Relaxed structures from a DFT study of interstitial P in GaAs (F-43m)

They can include metastable forms and reference structures, such as a clean host or a free molecule. Learned potentials proposed many of the starting structures, and made any amorphous part.

A periodic cell (As27Ga27P, charge -3), relaxed in DD-RSH-CAM:
55
Lattice="-8.502 0 8.502 0 8.502 8.502 -8.502 8.502 0" pbc="T T T"
Ga -5.668 8.455 2.79
Ga -8.506 11.297 2.867
As -4.213 4.205 4.216
As -7.088 7.012 4.197
As -9.937 9.837 4.199
Ga -5.638 5.634 5.639
Ga -8.493 8.451 5.627
Ga -11.264 11.296 5.64
Ga -5.64 11.289 5.65
Ga -2.787 8.452 5.672
Ga -6.207 0.49 6.216
As -9.924 7.016 7.035
As -9.859 12.707 6.998
As -7.062 4.208 7.059
As -4.197 7.01 7.09
As -7.059 9.843 7.066
As -12.676 9.97 7.076
Ga -7.908 0.57 7.922
As -8.097 15.229 8.079
Ga -8.48 5.636 8.479
Ga -5.623 8.449 8.501
Ga -11.324 8.47 8.456
Ga -8.47 11.314 8.475
Ga -2.858 11.292 8.51
Ga -14.089 11.351 8.532
Ga -11.232 14.09 8.518
As -12.766 7.052 9.846
As -9.906 4.212 9.91
As -7.036 7.012 9.927
As -4.192 9.834 9.946
As -9.883 9.866 9.886
As -12.698 12.742 9.918
As -6.991 12.703 9.867
As -9.861 15.579 9.86
As -15.539 9.992 9.97
Ga -8.516 14.09 11.233
Ga -11.319 5.658 11.307
Ga -8.458 8.466 11.326
Ga -11.314 11.271 11.312
Ga -5.637 11.289 11.273
Ga -14.104 14.087 11.38
Ga -11.337 16.794 11.351
As -12.73 9.845 12.737
As -7.081 9.963 12.682
As -9.921 12.741 12.697
As -9.857 7.046 12.759
As -15.603 12.689 12.755
As -12.833 15.565 12.83
Ga -8.54 11.349 14.087
Ga -11.378 14.09 14.102
Ga -16.803 14.302 14.254
P -14.545 15.229 14.53
As -9.962 9.98 15.548
As -12.741 12.687 15.61
Ga -14.265 14.299 16.793

A periodic cell (As27Ga27P, net moment 1 μB), relaxed in DD-RSH-CAM:
55
Lattice="-8.502 0 8.502 0 8.502 8.502 -8.502 8.502 0" pbc="T T T"
Ga -8.495 11.302 2.817
As -4.228 4.227 4.226
As -7.067 7.067 4.218
As -9.916 9.888 4.217
Ga -5.572 0.155 5.593
Ga -8.483 2.874 5.634
Ga -5.633 5.665 5.631
Ga -8.487 8.487 5.632
Ga -11.321 11.296 5.638
As -9.92 12.696 7.025
As -7.058 4.265 7.056
As -9.898 7.07 7.055
As -4.22 7.067 7.067
As -12.717 9.949 7.107
As -7.062 9.881 7.06
As -7.936 15.132 7.92
Ga -5.634 2.885 8.487
Ga -14.053 5.593 8.47
Ga -8.485 5.663 8.482
Ga -11.298 8.489 8.475
Ga -5.635 8.487 8.485
Ga -8.468 11.325 8.461
Ga -2.806 11.301 8.5
Ga -11.287 14.157 8.469
Ga -8.614 0.26 8.63
As -9.891 4.231 9.897
As -12.724 7.08 9.885
As -7.056 7.067 9.897
As -9.878 9.908 9.888
As -4.217 9.89 9.912
As -15.508 9.973 9.936
As -7.028 12.709 9.902
As -12.706 12.764 9.909
As -9.954 15.599 9.947
Ga -11.311 5.638 11.313
Ga -14.146 8.475 11.316
Ga -8.468 8.486 11.305
Ga -11.306 11.313 11.305
Ga -5.64 11.304 11.311
Ga -14.151 14.152 11.324
Ga -8.472 14.162 11.28
Ga -11.35 16.955 11.349
As -9.881 7.076 12.728
As -12.718 9.893 12.725
As -7.094 9.943 12.723
As -15.561 12.671 12.687
As -9.899 12.758 12.702
As -12.734 15.569 12.735
Ga -14.146 11.294 14.147
Ga -16.989 14.083 14.07
Ga -11.316 14.149 14.142
Ga -11.311 8.472 14.15
P -14.788 15.114 14.798
As -9.926 9.964 15.518
As -12.671 12.663 15.558

A periodic cell (As27Ga27P, charge -2, net moment 1 μB), relaxed in DD-RSH-CAM:
55
Lattice="-8.502 0 8.502 0 8.502 8.502 -8.502 8.502 0" pbc="T T T"
Ga -8.528 11.285 2.851
As -4.23 4.215 4.228
As -7.088 7.038 4.196
As -9.956 9.841 4.204
Ga -5.642 5.662 5.638
Ga -8.5 8.467 5.628
Ga -11.314 11.281 5.638
Ga -5.638 11.274 5.649
Ga -2.789 8.451 5.661
Ga -6.183 0.389 6.184
As -9.93 7.035 7.037
As -9.882 12.682 6.992
As -7.066 4.246 7.065
As -4.201 7.035 7.089
As -7.061 9.848 7.066
As -12.729 9.969 7.115
As -8.017 15.126 8.018
Ga -8.063 0.472 8.072
Ga -8.487 5.667 8.487
Ga -11.328 8.472 8.468
Ga -5.627 8.466 8.506
Ga -8.471 11.311 8.473
Ga -2.844 11.281 8.539
Ga -14.082 11.424 8.54
Ga -11.212 14.132 8.49
As -9.83 15.638 9.827
As -9.9 4.222 9.907
As -12.754 7.046 9.857
As -7.038 7.033 9.935
As -9.883 9.871 9.887
As -6.988 12.685 9.876
As -12.662 12.784 9.924
As -4.2 9.837 9.964
As -15.504 10.017 9.958
Ga -8.489 14.13 11.208
Ga -11.32 5.643 11.314
Ga -14.158 8.454 11.29
Ga -8.471 8.468 11.333
Ga -11.308 11.278 11.307
Ga -5.641 11.279 11.313
Ga -11.335 16.792 11.348
Ga -14.106 14.104 11.37
As -12.722 9.852 12.727
As -7.122 9.968 12.732
As -15.584 12.656 12.72
As -9.92 12.78 12.66
As -9.863 7.039 12.755
As -12.83 15.569 12.832
Ga -8.549 11.416 14.089
Ga -11.362 14.103 14.102
Ga -16.831 14.224 14.183
P -14.545 15.153 14.533
As -9.958 10.003 15.52
As -12.7 12.652 15.59
Ga -14.172 14.233 16.81

A periodic cell (As27Ga27P, charge +1), relaxed in HSE06:
55
Lattice="-8.502 0 8.502 0 8.502 8.502 -8.502 8.502 0" pbc="T T T"
Ga -0.041 2.786 2.772
Ga -5.669 2.893 2.822
Ga -8.525 5.702 2.829
Ga -2.893 0.034 2.878
As -4.256 4.319 4.223
As -7.105 7.114 4.235
As -9.947 9.942 4.262
Ga -2.715 3.046 5.624
Ga -5.677 5.718 5.65
Ga -5.544 0.875 5.739
Ga -8.517 2.887 5.681
Ga -8.521 8.513 5.654
Ga -5.676 11.295 5.659
P -13.558 7.276 6.334
As -9.966 7.088 7.027
As -7.108 4.321 7.071
As -4.257 7.113 7.076
As -7.112 9.917 7.086
As -9.863 12.856 7.119
As -12.537 10.365 7.266
Ga -11.431 8.481 8.409
Ga -8.558 5.7 8.474
Ga -2.836 5.737 8.506
Ga -5.686 8.509 8.492
Ga -8.534 11.32 8.493
Ga -2.83 11.274 8.504
Ga -5.698 3.029 8.587
Ga -5.677 14.008 8.578
As -9.938 4.241 9.882
As -12.811 7.081 9.873
As -7.112 7.091 9.893
As -15.565 9.934 9.872
As -9.969 9.893 9.868
As -4.295 9.92 9.936
As -9.933 15.658 9.931
As -7.157 12.722 9.961
As -12.72 12.84 9.97
Ga -5.778 5.615 11.303
Ga -11.354 5.689 11.266
Ga -14.188 8.505 11.313
Ga -8.541 8.477 11.294
Ga -11.345 11.314 11.309
As -9.943 7.083 12.718
As -12.759 9.91 12.724
As -7.174 10.024 12.675
As -15.615 12.661 12.712
As -9.885 12.712 12.698
As -12.744 15.336 12.719
Ga -8.532 5.605 14.041
Ga -11.343 8.506 14.145
Ga -11.269 14.02 14.166
As -9.909 9.909 15.554
As -12.752 12.672 15.591
As -15.674 15.314 15.626
Ga -8.482 8.517 16.965

A periodic cell (As27Ga27P, charge +1), relaxed in DD-RSH-CAM:
55
Lattice="-8.502 0 8.502 0 8.502 8.502 -8.502 8.502 0" pbc="T T T"
Ga -2.772 2.782 0.057
Ga -5.633 3.047 2.721
Ga -8.502 5.747 2.831
Ga -8.504 11.271 2.836
Ga -2.876 0.031 2.894
As -4.226 4.317 4.263
As -7.077 7.124 4.262
As -9.933 9.916 4.293
Ga -5.787 0.86 5.523
Ga -2.831 2.881 5.668
Ga -8.604 3.043 5.707
Ga -5.652 5.725 5.676
Ga -8.499 8.509 5.693
Ga -5.655 11.301 5.677
Ga -8.57 14.009 5.687
Ga -11.295 5.609 5.793
As -7.065 4.32 7.107
As -9.888 7.083 7.127
As -4.234 7.121 7.102
As -7.078 9.916 7.109
As -12.69 9.999 7.15
As -9.968 12.713 7.154
Ga -8.453 0.027 8.475
Ga -5.675 2.878 8.509
Ga -14.038 5.615 8.535
Ga -2.828 5.708 8.518
Ga -11.299 8.481 8.535
Ga -5.654 8.514 8.522
Ga -8.495 11.316 8.526
Ga -8.467 5.693 8.57
As -12.706 7.084 9.949
As -15.548 9.912 9.913
As -12.69 12.711 9.879
As -7.127 12.859 9.855
As -9.927 15.663 9.925
As -9.884 4.244 9.951
As -7.016 7.085 9.973
As -9.874 9.894 9.964
As -4.27 9.943 9.961
Ga -14.142 8.504 11.342
Ga -11.311 11.312 11.345
Ga -14.155 14.014 11.274
Ga -11.262 5.691 11.367
Ga -8.417 8.478 11.418
As -7.306 10.377 12.529
As -9.973 12.852 12.711
As -9.862 7.084 12.819
As -12.725 9.91 12.761
As -15.59 12.672 12.755
As -12.697 15.343 12.757
P -6.331 7.233 13.517
Ga -11.31 8.509 14.185
As -9.873 9.937 15.57
As -12.708 12.659 15.63
As -15.6 15.341 15.654

A periodic cell (As27Ga27P, atomic moments summing to 0.5 μB), relaxed in r2SCAN:
55
Lattice="-8.502 0 8.502 0 8.502 8.502 -8.502 8.502 0" pbc="T T T"
Ga -2.817 2.838 0.021
Ga -0.138 0.083 0.127
Ga -0.021 2.826 2.838
Ga -11.306 8.517 2.836
Ga -5.651 2.861 2.856
Ga -8.493 5.7 2.865
Ga -2.81 5.671 2.86
As -4.234 4.274 4.277
As -7.067 7.116 4.265
As -9.908 9.936 4.269
Ga -0.17 5.535 5.584
Ga -8.492 2.862 5.699
Ga -11.321 5.702 5.691
Ga -5.662 5.69 5.683
Ga -8.481 8.534 5.686
Ga -2.854 8.538 5.688
Ga -14.051 8.612 5.668
Ga -11.297 11.367 5.679
As -7.066 4.271 7.109
As -9.885 7.109 7.104
As -4.261 7.119 7.105
As -12.674 9.99 7.119
As -7.073 9.956 7.106
As -9.954 12.761 7.153
P -15.109 7.924 7.875
Ga -8.486 5.686 8.528
Ga -2.878 5.692 8.53
Ga -11.288 8.53 8.52
Ga -5.667 8.54 8.532
Ga -14.167 11.349 8.535
Ga -8.478 11.365 8.526
Ga -14.085 5.681 8.595
As -9.913 4.268 9.934
As -7.071 7.107 9.946
As -4.235 9.944 9.944
As -7.077 12.797 9.941
As -12.678 7.13 9.986
As -9.885 9.944 9.953
As -15.607 9.981 9.976
As -12.759 12.773 9.958
As -9.947 15.579 9.952
Ga -14.167 8.549 11.35
Ga -8.476 8.52 11.366
Ga -11.313 11.368 11.356
Ga -14.178 14.185 11.382
As -15.632 12.693 12.693
As -12.698 15.633 12.736
As -9.934 7.13 12.774
As -7.075 9.945 12.79
As -12.744 9.961 12.764
As -9.906 12.781 12.787
Ga -14.171 11.376 14.176
As -15.059 14.802 14.778
As -9.926 9.943 15.599
As -12.696 12.739 15.62
